Computed properties of BaPt2CuAu2 (Cccm)

This crystal was derived from BaPt2Au3 (P6/mmm) by replacing 33.3% of the Au by Cu in an ordered pattern.

How was it computed?
We optimised the atoms and lattice with plane-wave r2SCAN, keeping the symmetry. For comparison we relaxed it with PBEsol, r2SCAN+SOC and the machine-learned potential PET-OMAD-S.

Computing times, on virtual CPUs of a shared AMD EPYC server
Method | k-points | One run
r2SCAN | 6×6×4 | 2.6 min on 1 CPU
PBEsol | 6×6×4 | 90 s on 1 CPU
r2SCAN+SOC | 6×6×4 | 75 s on 4 CPUs
PET-OMAD-S | n/a | under 1 s on 1 CPU
One run is the wall time to compute the 12-atom cell from scratch, at fixed geometry with those k-points, plus any analysis of its bands, orbitals and charges, which differs between methods.

The density of states is a broadened average over interpolated bands, and can be 20% or more from the value at the Fermi level itself.

What does the calculation predict?
Property | r2SCAN | PBEsol | r2SCAN+SOC | PET-OMAD-S
Formation energy (eV/atom) | −0.443 | −0.373 | −0.425 | −0.350
Volume per atom (Å³) | 19.94 | 19.33 | 19.84 | 19.35
Bulk modulus (GPa) | 116 | 126 | n/a | 117
Density of states within 0.4 eV of E_F (states/eV per atom) | 0.36 | 0.42 | 0.40 | n/a
Shear modulus (GPa) | 41 | 45 | n/a | 43
Debye temperature from elasticity (K) | 213 | 223 | n/a | 218

It has no band gap in r2SCAN.

What is known of its stability?
At 0 K, PBEsol finds no imaginary vibration at the zone centre. Its r2SCAN energy of mixing from BaPt2Au3 and BaPt2Cu3 in the P6/mmm structure is −13 meV/atom.

Where are the atoms?
The crystal is orthorhombic (Cccm). Its primitive cell in extended XYZ format, in Å:
12
Lattice="5.6878 0.1153 0 -2.744 4.7528 0 0 0 8.748" pbc="T T T"
Ba 0 0 0
Ba 0 0 4.374
Pt 0.146 3.253 0
Pt 0.146 3.253 4.374
Pt 2.798 1.615 0
Pt 2.798 1.615 4.374
Cu 2.844 0.058 2.187
Cu 1.472 2.434 6.561
Au 2.844 0.058 6.561
Au 1.472 2.434 2.187
Au -1.372 2.376 2.187
Au -1.372 2.376 6.561